Relaxed structures: PbSnO3

A uniaxial stress strained PbSnO3 along [1-100]. Positive strain is tensile. Indices refer to the conventional cell of the ordered crystal (R-3). The atoms and the rest of the lattice relaxed, so that the only stress is the imposed one.

PbSnO3 (R-3), relaxed in r2SCAN (VASP):
{"group": "R-3", "cell": {"a": 5.448, "c": 20.052}, "sites": [["O", "18f", 0.0009, 0.6379, 0.9439], ["Pb", "6c", 0, 0, 0.1119], ["Sn", "6c", 0, 0, 0.3338]]}

PbSnO3 (R-3), relaxed in PBEsol (VASP):
{"group": "R-3", "cell": {"a": 5.479, "c": 18.999}, "sites": [["O", "18f", 0.0023, 0.3669, 0.9402], ["Pb", "6c", 0, 0, 0.1169], ["Sn", "6c", 0, 0, 0.3345]]}

PbSnO3 (R-3), +1.5% uniaxial strain along [1-100], relaxed in r2SCAN (VASP):
{"group": "P-1", "cell": {"a": 5.424, "b": 5.504, "c": 7.305, "alpha": 90.74, "beta": 111.54, "gamma": 119.52}, "sites": [["O", "2i", 0.1127, 0.6943, 0.1701], ["O", "2i", 0.2508, 0.9436, 0.8304], ["O", "2i", 0.4752, 0.4225, 0.1701], ["Pb", "2i", 0.2267, 0.1148, 0.3376], ["Sn", "2i", 0.3327, 0.6674, 0.9982]]}

PbSnO3 (R-3), +1.5% uniaxial strain along [1-100], relaxed in PBEsol (VASP):
{"group": "P-1", "cell": {"a": 5.456, "b": 5.535, "c": 6.99, "alpha": 90.75, "beta": 112.71, "gamma": 119.53}, "sites": [["O", "2i", 0.122, 0.6954, 0.1816], ["O", "2i", 0.2474, 0.9413, 0.8189], ["O", "2i", 0.4858, 0.4308, 0.1818], ["Pb", "2i", 0.2376, 0.1201, 0.3537], ["Sn", "2i", 0.3311, 0.6666, 0.9957]]}

PbSnO3 (R-3), +3% uniaxial strain along [1-100], relaxed in r2SCAN (VASP):
{"group": "P-1", "cell": {"a": 5.399, "b": 5.559, "c": 7.226, "alpha": 91.47, "beta": 111.42, "gamma": 119.04}, "sites": [["O", "2i", 0.1123, 0.6945, 0.1717], ["O", "2i", 0.2509, 0.9425, 0.8293], ["O", "2i", 0.4761, 0.4258, 0.172], ["Pb", "2i", 0.2297, 0.1175, 0.3395], ["Sn", "2i", 0.333, 0.6685, 0.9978]]}

PbSnO3 (R-3), +3% uniaxial strain along [1-100], relaxed in PBEsol (VASP):
{"group": "P-1", "cell": {"a": 5.433, "b": 5.591, "c": 6.903, "alpha": 66.41, "beta": 67.35, "gamma": 60.94}, "sites": [["O", "2i", 0.0527, 0.435, 0.8154], ["O", "2i", 0.3071, 0.9403, 0.1829], ["O", "2i", 0.4268, 0.6955, 0.816], ["Pb", "2i", 0.1183, 0.1232, 0.6432], ["Sn", "2i", 0.3366, 0.3325, 0.9948]]}

PbSnO3 (R-3), +4.5% uniaxial strain along [1-100], relaxed in r2SCAN (VASP):
{"group": "P-1", "cell": {"a": 5.374, "b": 5.615, "c": 7.141, "alpha": 92.21, "beta": 111.31, "gamma": 118.58}, "sites": [["O", "2i", 0.112, 0.6947, 0.1737], ["O", "2i", 0.2508, 0.9414, 0.828], ["O", "2i", 0.4774, 0.4292, 0.1742], ["Pb", "2i", 0.2329, 0.1204, 0.342], ["Sn", "2i", 0.3332, 0.6694, 0.9973]]}

PbSnO3 (R-3), +4.5% uniaxial strain along [1-100], relaxed in PBEsol (VASP):
{"group": "P-1", "cell": {"a": 5.409, "b": 5.648, "c": 6.811, "alpha": 92.24, "beta": 112.55, "gamma": 118.61}, "sites": [["O", "2i", 0.1227, 0.6956, 0.1866], ["O", "2i", 0.2478, 0.9395, 0.8152], ["O", "2i", 0.4897, 0.4395, 0.1876], ["Pb", "2i", 0.2452, 0.1263, 0.3603], ["Sn", "2i", 0.3306, 0.6682, 0.9936]]}

PbSnO3 (R-3), +4.5% uniaxial strain along [1-100], other dimensions held, relaxed in r2SCAN (VASP):
{"group": "P-1", "cell": {"a": 5.448, "b": 5.633, "c": 7.4, "alpha": 68.13, "beta": 68.4, "gamma": 61.08}, "sites": [["O", "2i", 0.0567, 0.6906, 0.8345], ["O", "2i", 0.3074, 0.5785, 0.1659], ["O", "2i", 0.4174, 0.0537, 0.836], ["Pb", "2i", 0.103, 0.1095, 0.6744], ["Sn", "2i", 0.335, 0.3313, 0.9985]]}

PbSnO3 (R-3), +4.5% uniaxial strain along [1-100], other dimensions held, relaxed in PBEsol (VASP):
{"group": "P-1", "cell": {"a": 5.479, "b": 5.665, "c": 7.094, "alpha": 67.0, "beta": 67.28, "gamma": 61.08}, "sites": [["O", "2i", 0.0589, 0.6923, 0.8239], ["O", "2i", 0.306, 0.5713, 0.1768], ["O", "2i", 0.4243, 0.0561, 0.8253], ["Pb", "2i", 0.1075, 0.1147, 0.66], ["Sn", "2i", 0.3355, 0.332, 0.9966]]}
